Cubic ZrCo4Ga from first principles

ZrCo4Ga was modelled from ScCo4Ga (F-43m) by replacing Sc by Zr.

Method
The geometry is from r2SCAN (our DFT code, 500 eV cutoff) under symmetry constraints. Values from the hybrid HSE06 (our DFT code) and PBEsol (our DFT code) follow a separate relaxation.

Computing times, on virtual CPUs of a shared AMD EPYC server
Method | k-points | One run
r2SCAN (our DFT code) | 10×10×10 | 76 s on 1 CPU
PBEsol (our DFT code) | 10×10×10 | 49 s on 1 CPU
LAK (VASP) | 10×10×10 | not given
mBEEF (VASP) | 10×10×10 | not given
HSE06 (our DFT code) | 8×8×8 | 43 s on 12 CPUs
PBEsol+DMFT (w2dynamics) | 16×16×16 | not given
One run is the wall time to compute the 6-atom cell from scratch, at fixed geometry with those k-points, plus any analysis of its bands, orbitals and charges, which differs between methods. DMFT's k-points and times are for primitive cells, which can have fewer atoms, and one run covers its bands and all the iterations of its loop.

r2SCAN tends to overstate a metal's moments. HSE06 tends to make a metal's bands too wide and its moments too large, so a GGA is often nearer to measurement. Bulk ZrCo4Ga was computed with parallel spins. At its relaxed geometry under PBEsol, the lower of two antiparallel starts ends within 15 meV per magnetic atom, so the true order is left open. That test may not hold for r2SCAN, which finds much larger moments.

Properties
Property | r2SCAN | HSE06 | PBEsol
Formation energy (eV/atom) | −0.221 | −0.326 | −0.300
Spin moment per atom (μB) | 1.07 | 1.17 | 0.37
Volume per atom (Å³) | 13.17 | 13.94 | 12.34
Bulk modulus (GPa) | n/a | n/a | 181

It has no band gap in r2SCAN, and the states at the Fermi level are mainly Co d. It has none in HSE06 either. Dynamical mean-field theory (PBEsol+DMFT in w2dynamics; U = 7.3 eV and J = 0.88 eV on Co d) describes the paramagnet at 600 K. Such results depend on U and J. The paramagnet is a Fermi liquid. It has a mass enhancement of 1.7 and no large unscreened d moment.

Stability
At 0 K, r2SCAN finds no imaginary vibration at the zone centre, though HSE06 finds it unstable, with imaginary vibration at the zone centre (down to 256i cm⁻¹).

Structure
The crystal is cubic (F-43m). Its primitive cell in JSON:
{"lattice_angstrom": [[0.0, 3.4055, 3.4055], [3.4055, 0.0, 3.4055], [3.4055, 3.4055, 0.0]], "species": ["Zr", "Co", "Co", "Co", "Co", "Ga"], "fractional": [[0.0, 0.0, 0.0], [0.3747, 0.876, 0.3747], [0.3747, 0.3747, 0.876], [0.3747, 0.3747, 0.3747], [0.876, 0.3747, 0.3747], [0.75, 0.75, 0.75]]}